LiNiTaO4 (C2)

The starting structure is that of LiZnNbO4 (P4122), with Zn replaced by Ni, and Nb replaced by Ta.

VASP relaxed the atoms and the lattice in PBE+U, with PBE PAW potentials (Li_sv, O, Ni_pv, Ta_pv), a 520 eV cutoff, Gaussian smearing of 0.05 eV, U = 6.2 eV on Ni d and 4×4×3 k-points along the computed cell's own vectors. r2SCAN was run once at that geometry, with no U, from the same starting spins. The spins are collinear and spin–orbit coupling is left out, so no moment has an orbital part. An atom's moment is the part within a sphere round it, so the atoms' moments needn't add up to the cell's. In a test, such moments on V to Ni lay typically 0.2 to 0.4 μB from measured ordered moments. In a test, a search of spin orders like the one below ended with antiparallel spins for three in four known antiferromagnets, and with parallel ones for seven in eight ferromagnets.

Computing times, on virtual CPUs of a shared Intel Xeon server
Method | k-points | Work | Runs | Total CPU time
PBE+U (VASP) | 4×4×3 | 1 cell of 28 atoms, relaxed | 10 | 9.3 h
r2SCAN (VASP) | 4×4×3 | 1 cell of 28 atoms, fixed geometry | 1 | 2.8 h
A total includes any relaxation, mostly from another method's geometry, and further runs for band edges, spin states, other properties or references, whose cells and meshes can differ.

The PBE+U formation energy is against the pure elements, each relaxed by the same method but with no U on Ni. It includes the fitted corrections of Wang et al. (2021) that the Materials Project uses: −0.687 eV for each O and −2.541 eV for each Ni. In a test on known compounds, such values lay typically 0.05 eV per atom from measured enthalpies, and over 0.18 in one case of ten. It doesn't show whether the crystal is stable against other compounds.

The crystal is monoclinic (C2). Its 28-atom cell in fractional coordinates:
a, b, c = 6.204, 6.204, 8.278 Å; α, β, γ = 89.83°, 90.17°, 91.68°
Li 0.9989 0.2128 0.5008
Li 0.792 0.003 0.7511
Li 0.2128 0.9989 0.2492
Li 0.003 0.792 0.9989
O 0.2744 0.9802 0.9894
O 0.0241 0.2565 0.2399
O 0.9823 0.7397 0.7442
O 0.2565 0.0241 0.5101
O 0.7397 0.9823 0.0058
O 0.7251 0.021 0.487
O 0.9802 0.2744 0.7606
O 0.021 0.7251 0.263
O 0.2612 0.5251 0.0115
O 0.4724 0.2705 0.2617
O 0.5206 0.7266 0.7612
O 0.2705 0.4724 0.4883
O 0.7266 0.5206 0.9888
O 0.7367 0.4766 0.5127
O 0.5251 0.2612 0.7385
O 0.4766 0.7367 0.2373
Ni 0.2576 0.2576 0.875
Ni 0.7418 0.2564 0.1304
Ni 0.2564 0.7418 0.6196
Ni 0.7439 0.7439 0.375
Ta 0.4974 0.2181 0.5008
Ta 0.7835 0.5016 0.7521
Ta 0.2181 0.4974 0.2492
Ta 0.5016 0.7835 0.9979

Spin moments in μB, in the same order of atoms:
PBE+U: 0.00 0.00 0.00 0.00 0.03 0.02 0.02 0.02 0.02 −0.02 0.03 −0.02 0.02 0.02 0.02 0.02 0.02 −0.02 0.02 −0.02 1.80 1.82 1.82 −1.80 0.00 0.02 0.00 0.02
r2SCAN: 0.00 0.00 0.00 0.00 0.06 0.04 0.05 0.04 0.05 −0.05 0.06 −0.05 0.04 0.04 0.05 0.04 0.05 −0.04 0.04 −0.04 1.67 1.71 1.71 −1.66 0.00 0.01 0.00 0.01

Net spin moment of the 28-atom cell: PBE+U gives 4.00 μB, r2SCAN gives 4.00 μB
Formation energy: PBE+U gives −2.509 eV/atom
Volume: PBE+U gives 11.37 Å³ per atom

In PBE+U the state given has antiparallel spins that don't cancel, and a gap at the computed k-points. Its spins started with sizes of 3 μB on Ni. The crystal was first relaxed from a start with parallel spins, and two other patterns of signs were then tried at that geometry. The lower lay 113 meV per atom of Ni below the first state, so it was relaxed in its turn and is the one given. The first had parallel spins, with a net moment of 8.00 μB for this cell. An order that wasn't tried may lie lower. The relaxation kept the symmetry of the atoms and their starting spins. Any distortions of under 0.02 Å were then averaged out. The crystal started in the space group P4122 and ended in C2. That change may belong to this one state at 0 K, and need not be seen in a sample.